Relaxed structures: Mn2Pd3Ni3

In Mn2Pd3Ni3, every Pd atom was replaced by Cu, Rh, Ag or Au. Each began in the structure of Mn2Pd3Ni3, and the atoms and the lattice relaxed within its symmetry.

Mn2Pd3Ni3 (P-4m2), spin-polarized, relaxed in LDA (Quantum ESPRESSO):
{"group": "P-4m2", "cell": {"a": 3.638, "c": 7.339}, "sites": [["Mn", "1a", 0, 0, 0], ["Mn", "1d", 0, 0, 0.5], ["Ni", "1c", 0.5, 0.5, 0.5], ["Ni", "2g", 0, 0.5, 0.2625], ["Pd", "1b", 0.5, 0.5, 0], ["Pd", "2g", 0, 0.5, 0.7391]]}

Mn2Cu3Ni3 (P-4m2), spin-polarized, relaxed in LDA (SIESTA):
{"group": "P-4m2", "cell": {"a": 3.514, "c": 7.017}, "sites": [["Cu", "1b", 0.5, 0.5, 0], ["Cu", "2g", 0, 0.5, 0.749], ["Mn", "1a", 0, 0, 0], ["Mn", "1d", 0, 0, 0.5], ["Ni", "1c", 0.5, 0.5, 0.5], ["Ni", "2g", 0, 0.5, 0.2504]]}

Mn2Rh3Ni3 (P-4m2), spin-polarized, relaxed in LDA (SIESTA):
{"group": "P-4m2", "cell": {"a": 3.58, "c": 7.229}, "sites": [["Mn", "1a", 0, 0, 0], ["Mn", "1d", 0, 0, 0.5], ["Ni", "1c", 0.5, 0.5, 0.5], ["Ni", "2g", 0, 0.5, 0.2588], ["Rh", "1b", 0.5, 0.5, 0], ["Rh", "2g", 0, 0.5, 0.7411]]}

Mn2Ag3Ni3 (P-4m2), spin-polarized, relaxed in LDA (SIESTA):
{"group": "P-4m2", "cell": {"a": 3.721, "c": 7.447}, "sites": [["Ag", "1b", 0.5, 0.5, 0], ["Ag", "2g", 0, 0.5, 0.7397], ["Mn", "1a", 0, 0, 0], ["Mn", "1d", 0, 0, 0.5], ["Ni", "1c", 0.5, 0.5, 0.5], ["Ni", "2g", 0, 0.5, 0.2649]]}

Mn2Au3Ni3 (P-4m2), spin-polarized, relaxed in PBE (VASP):
{"group": "P-4m2", "cell": {"a": 3.831, "c": 7.776}, "sites": [["Au", "1b", 0.5, 0.5, 0], ["Au", "2g", 0, 0.5, 0.7363], ["Mn", "1a", 0, 0, 0], ["Mn", "1d", 0, 0, 0.5], ["Ni", "1c", 0.5, 0.5, 0.5], ["Ni", "2g", 0, 0.5, 0.2612]]}

Mn2Au3Ni3 (P-4m2), spin-polarized, relaxed in LDA (Quantum ESPRESSO):
{"group": "P-4m2", "cell": {"a": 3.724, "c": 7.56}, "sites": [["Au", "1b", 0.5, 0.5, 0], ["Au", "2g", 0, 0.5, 0.7362], ["Mn", "1a", 0, 0, 0], ["Mn", "1d", 0, 0, 0.5], ["Ni", "1c", 0.5, 0.5, 0.5], ["Ni", "2g", 0, 0.5, 0.2609]]}

Mn2Au3Ni3 (P-4m2), held on the lattice of Mn2Pd3Ni3, spin-polarized, relaxed in PBE (VASP):
{"group": "P-4m2", "cell": {"a": 3.75, "c": 7.568}, "sites": [["Au", "1b", 0.5, 0.5, 0], ["Au", "2g", 0, 0.5, 0.7365], ["Mn", "1a", 0, 0, 0], ["Mn", "1d", 0, 0, 0.5], ["Ni", "1c", 0.5, 0.5, 0.5], ["Ni", "2g", 0, 0.5, 0.2607]]}

Mn2Au3Ni3 (P-4m2), held on the lattice of Mn2Pd3Ni3, spin-polarized, relaxed in LDA (SIESTA):
{"group": "P-4m2", "cell": {"a": 3.635, "c": 7.328}, "sites": [["Au", "1b", 0.5, 0.5, 0], ["Au", "2g", 0, 0.5, 0.7347], ["Mn", "1a", 0, 0, 0], ["Mn", "1d", 0, 0, 0.5], ["Ni", "1c", 0.5, 0.5, 0.5], ["Ni", "2g", 0, 0.5, 0.262]]}
